Relaxed structures: TaRuCoZn

One point defect at a time was put into TaRuCoZn: Ta-on-Co antisite; Ru vacancy. The perfect cell has 32 atoms. Its lattice was held, and the atoms relaxed.

A neutral Ta-on-Co antisite in TaRuCoZn (F-43m), 32-atom cell, relaxed in r2SCAN:
{"group": "F-43m", "cell": {"a": 12.021}, "sites": [["Co", "4c", 0.25, 0.25, 0.25], ["Co", "24f", 0, 0, 0.2492], ["Ru", "4a", 0, 0, 0], ["Ru", "4b", 0, 0, 0.5], ["Ru", "24g", 0.0015, 0.25, 0.75], ["Ta", "4d", 0.25, 0.25, 0.75], ["Ta", "16e", 0.1211, 0.1211, 0.6211], ["Ta", "16e", 0.1261, 0.1261, 0.1261], ["Zn", "16e", 0.1213, 0.1213, 0.8787], ["Zn", "16e", 0.1264, 0.1264, 0.3736]]}

A neutral Ta-on-Co antisite in TaRuCoZn (F-43m), 32-atom cell, relaxed in PBEsol:
{"group": "F-43m", "cell": {"a": 11.973}, "sites": [["Co", "4c", 0.25, 0.25, 0.25], ["Co", "24f", 0, 0, 0.2492], ["Ru", "4a", 0, 0, 0], ["Ru", "4b", 0, 0, 0.5], ["Ru", "24g", 0.0016, 0.25, 0.75], ["Ta", "4d", 0.25, 0.25, 0.75], ["Ta", "16e", 0.1212, 0.1212, 0.6212], ["Ta", "16e", 0.126, 0.126, 0.126], ["Zn", "16e", 0.1213, 0.1213, 0.8787], ["Zn", "16e", 0.1264, 0.1264, 0.3736]]}

A neutral Ru vacancy in TaRuCoZn (F-43m), 32-atom cell, relaxed in r2SCAN:
{"group": "F-43m", "cell": {"a": 12.021}, "sites": [["Co", "4c", 0.25, 0.25, 0.25], ["Co", "4d", 0.25, 0.25, 0.75], ["Co", "24f", 0, 0, 0.2516], ["Ru", "4b", 0, 0, 0.5], ["Ru", "24g", 0.0001, 0.25, 0.25], ["Ta", "16e", 0.1207, 0.1207, 0.1207], ["Ta", "16e", 0.125, 0.125, 0.625], ["Zn", "16e", 0.1201, 0.1201, 0.8799], ["Zn", "16e", 0.1256, 0.1256, 0.3744]]}

A neutral Ru vacancy in TaRuCoZn (F-43m), 32-atom cell, relaxed in PBEsol:
{"group": "F-43m", "cell": {"a": 11.973}, "sites": [["Co", "4c", 0.25, 0.25, 0.25], ["Co", "4d", 0.25, 0.25, 0.75], ["Co", "24f", 0, 0, 0.2517], ["Ru", "4b", 0, 0, 0.5], ["Ru", "24g", 0.0001, 0.25, 0.25], ["Ta", "16e", 0.1207, 0.1207, 0.1207], ["Ta", "16e", 0.1251, 0.1251, 0.6251], ["Zn", "16e", 0.1197, 0.1197, 0.8803], ["Zn", "16e", 0.1255, 0.1255, 0.3745]]}
